Relaxed structures: La3Al3N2O6

One point defect at a time was put into La3Al3N2O6: Al vacancy (3-fold site); Al vacancy (4-fold site). The perfect cell has 28 atoms. Its lattice was held, and the atoms relaxed.

A neutral Al vacancy (3-fold site) in La3Al3N2O6 (Cm), 28-atom cell, spin-polarized, relaxed in PBEsol (VASP):
27
Lattice="-2.9227 3.4711 -4.9871 2.9227 -3.6856 -4.9872 -5.8455 -7.1567 -0.0001" pbc="T T T"
O -1.528 -1.816 -9.645
Al -0.077 -1.866 -8.765
Al -4.315 -5.331 -8.009
O -3.001 -3.993 -7.762
N -3.013 -6.679 -7.648
N -5.909 -5.255 -7.102
O -0.381 -1.72 -7.09
La -2.987 -1.868 -6.615
La 0.123 -3.405 -5.461
La -5.667 -6.978 -5.432
La -5.899 -3.531 -5.27
O -4.365 -8.907 -4.751
O -1.523 -8.762 -4.799
O -1.484 -1.58 -4.777
O -4.315 -1.626 -4.696
O -7.271 -5.42 -4.381
O -4.568 -5.203 -4.421
O -0.842 -3.996 -3.362
Al -4.54 -8.776 -3.001
Al -1.458 -1.507 -3.028
Al -4.626 -1.663 -2.944
O -0.017 -0.395 -2.687
N -0.276 -2.996 -2.567
La -5.217 -5.189 -2.271
N -3.023 -1.476 -2.093
O -2.768 -5.174 -1.925
La -2.89 -3.404 -0.452

A neutral Al vacancy (4-fold site) in La3Al3N2O6 (Cm), 28-atom cell, spin-polarized, relaxed in PBEsol (VASP):
27
Lattice="-2.9227 3.4711 -4.9871 2.9227 -3.6856 -4.9872 -5.8455 -7.1567 -0.0001" pbc="T T T"
O -1.379 -1.822 -9.644
Al -0.02 -1.793 -8.637
Al -4.112 -5.26 -7.985
O -2.858 -3.934 -7.82
N -2.798 -6.609 -7.737
O -0.496 -1.524 -7.02
N -5.586 -5.235 -6.886
La -2.839 -1.816 -6.726
O -4.289 -8.823 -5.192
La -5.742 -7.071 -5.156
La -5.895 -3.478 -5.204
La 0.123 -3.424 -5.179
O -4.3 -1.628 -4.839
O -1.495 -8.725 -4.738
O -1.484 -1.674 -4.653
O -4.301 -5.175 -4.581
O -1.245 -5.269 -4.285
O -7.175 -5.194 -4.165
Al -2.836 -5.23 -3.722
Al -4.47 -1.528 -3.055
Al -1.369 -1.488 -2.873
O -0.223 -0.158 -2.678
N -0.768 -3.201 -2.398
N -2.999 -1.259 -2.069
O -3.133 -5.299 -2.043
La -5.699 -5.189 -1.887
La -2.848 -3.258 -0.515
